Relaxed structures: VCrH

Biaxial strain was applied to VCrH in the (001) plane. Positive strain is tensile. Indices refer to the conventional cell of the ordered crystal (Cm). The atoms and the rest of the lattice relaxed, so that the only stress is the imposed one.

VCrH (Cm), relaxed in PBE (VASP):
{"group": "Cm", "cell": {"a": 4.335, "b": 2.879, "c": 4.375, "beta": 97.43}, "sites": [["Cr", "2a", 0.2227, 0.5, 0.2674], ["H", "2a", 0.0001, 0, 0.0079], ["V", "2a", 0.2772, 0, 0.7247]]}

VCrH (Cm), +1.5% biaxial strain in the (001) plane, relaxed in PBE (VASP):
{"group": "Cm", "cell": {"a": 4.399, "b": 2.922, "c": 4.313, "beta": 97.23}, "sites": [["Cr", "2a", 0.2252, 0.5, 0.2681], ["H", "2a", 0.5, 0.5, 0.0081], ["V", "2a", 0.2749, 0, 0.7238]]}

VCrH (Cm), +3% biaxial strain in the (001) plane, relaxed in PBE (VASP):
{"group": "Cm", "cell": {"a": 4.464, "b": 2.965, "c": 4.257, "beta": 97.23}, "sites": [["Cr", "2a", 0.2731, 0, 0.7314], ["H", "2a", 0.5, 0.5, 0.9915], ["V", "2a", 0.227, 0.5, 0.2771]]}

VCrH (Cm), +4.5% biaxial strain in the (001) plane, relaxed in PBE (VASP):
{"group": "Cm", "cell": {"a": 4.529, "b": 3.008, "c": 4.202, "beta": 97.3}, "sites": [["Cr", "2a", 0.2283, 0.5, 0.2688], ["H", "2a", 0.0004, 0, 0.0093], ["V", "2a", 0.2713, 0, 0.722]]}

VCrH (Cm), +4.5% biaxial strain in the (001) plane, other dimensions held, relaxed in PBE (VASP):
{"group": "Cm", "cell": {"a": 4.529, "b": 3.008, "c": 4.379, "beta": 97.77}, "sites": [["Cr", "2a", 0.2734, 0, 0.729], ["H", "2a", 0.0007, 0, 0.9919], ["V", "2a", 0.226, 0.5, 0.2791]]}
